Relaxed structures: TiWSi4

Films of TiWSi4 were cut with (001) or (100) faces. Each has the bulk's composition, and bare surfaces. Indices refer to the conventional cell of the ordered crystal (C2/m). The in-plane lattice was held at the bulk's, and all atoms relaxed.

TiWSi4 (C2/m), relaxed in r2SCAN (VASP):
{"group": "C2/m", "cell": {"a": 13.871, "b": 3.489, "c": 7.06, "beta": 90.25}, "sites": [["Si", "4i", 0.0558, 0.5, 0.6292], ["Si", "4i", 0.0612, 0.5, 0.1207], ["Si", "4i", 0.247, 0, 0.1287], ["Si", "4i", 0.2482, 0.5, 0.3763], ["Ti", "4i", 0.1064, 0, 0.3775], ["W", "4i", 0.1157, 0, 0.8747]]}

TiWSi4 (C2/m), relaxed in PBEsol (VASP):
{"group": "C2/m", "cell": {"a": 13.627, "b": 3.489, "c": 7.071, "beta": 90.26}, "sites": [["Si", "4i", 0.0579, 0.5, 0.6279], ["Si", "4i", 0.0626, 0.5, 0.1224], ["Si", "4i", 0.2465, 0, 0.1291], ["Si", "4i", 0.2483, 0.5, 0.3768], ["Ti", "4i", 0.105, 0, 0.377], ["W", "4i", 0.1132, 0, 0.8748]]}

The (001) surface of TiWSi4 (C2/m), 14.1 Å film, relaxed in r2SCAN (VASP):
24
Lattice="3.49 0 0 -1.745 6.9342 0 0 0 25.4104" pbc="T T F"
Si 1.745 0.44 6.264
Si 0 3.493 6.449
W 1.745 5.425 6.746
Ti 0 1.394 8.225
Si 1.745 3.387 8.222
Si 0 6.125 8.3
Si 1.745 0.752 10.046
Si 0 3.464 10.004
Ti 1.745 5.439 10.063
W 0 1.569 11.777
Si 1.745 3.494 11.788
Si 0 6.05 11.863
Si 1.745 0.818 13.547
Si 0 3.374 13.622
W 1.745 5.299 13.633
Ti 0 1.428 15.347
Si 1.745 3.404 15.407
Si 0 6.116 15.365
Si 1.745 0.742 17.111
Si 0 3.481 17.189
Ti 1.745 5.473 17.185
W 0 1.442 18.665
Si 1.745 3.375 18.962
Si 0 6.427 19.146

The (001) surface of TiWSi4 (C2/m), 14.1 Å film, relaxed in PBEsol (VASP):
24
Lattice="3.4886 0 0 -1.7443 6.8137 0 0 0 25.4104" pbc="T T F"
Si 1.744 0.496 6.284
Si 0 3.412 6.434
W 1.744 5.349 6.733
Ti 0 1.356 8.24
Si 1.744 3.321 8.215
Si 0 5.993 8.3
Si 1.744 0.764 10.036
Si 0 3.409 9.993
Ti 1.744 5.369 10.056
W 0 1.512 11.776
Si 1.744 3.442 11.783
Si 0 5.92 11.849
Si 1.744 0.828 13.562
Si 0 3.306 13.627
W 1.744 5.236 13.635
Ti 0 1.379 15.354
Si 1.744 3.339 15.417
Si 0 5.984 15.374
Si 1.744 0.755 17.11
Si 0 3.427 17.196
Ti 1.744 5.392 17.17
W 0 1.399 18.677
Si 1.744 3.336 18.977
Si 0 6.252 19.127

The (100) surface of TiWSi4 (C2/m), 13.6 Å film, relaxed in r2SCAN (VASP):
24
Lattice="7.0585 0 0 0 3.49 0 0 0 25.0515" pbc="T T F"
Si 0.737 1.745 6.415
Si 4.493 1.745 6.392
Ti 2.629 0 7.103
W 6.138 0 7.299
Si 0.899 0 9.033
Si 2.619 1.745 9.036
Si 4.345 0 9.124
Si 6.124 1.745 9.173
W 0.886 1.745 11.006
Ti 4.373 1.745 11.121
Si 6.171 0 11.663
Si 2.6 0 11.754
Si 4.395 0 13.297
Si 0.825 0 13.389
Ti 2.622 1.745 13.931
W 6.109 1.745 14.046
Si 2.65 0 15.928
Si 0.871 1.745 15.878
Si 6.097 0 16.018
Si 4.376 1.745 16.016
W 0.858 0 17.753
Ti 4.366 0 17.948
Si 6.259 1.745 18.636
Si 2.502 1.745 18.659

The (100) surface of TiWSi4 (C2/m), 13.6 Å film, relaxed in PBEsol (VASP):
24
Lattice="7.0704 0 0 0 3.4886 0 0 0 25.0515" pbc="T T F"
Si 0.753 1.744 6.505
Si 4.482 1.744 6.49
Ti 2.63 0 7.171
W 6.147 0 7.359
Si 0.9 0 9.085
Si 2.624 1.744 9.082
Si 4.347 0 9.171
Si 6.131 1.744 9.23
W 0.888 1.744 11.059
Ti 4.372 1.744 11.155
Si 2.613 0 11.742
Si 6.17 0 11.653
Si 4.394 0 13.31
Si 0.837 0 13.398
Ti 2.635 1.744 13.897
W 6.119 1.744 13.992
Si 0.876 1.744 15.821
Si 2.66 0 15.88
Si 6.107 0 15.966
Si 4.383 1.744 15.97
W 0.861 0 17.692
Ti 4.378 0 17.881
Si 6.254 1.744 18.546
Si 2.525 1.744 18.562
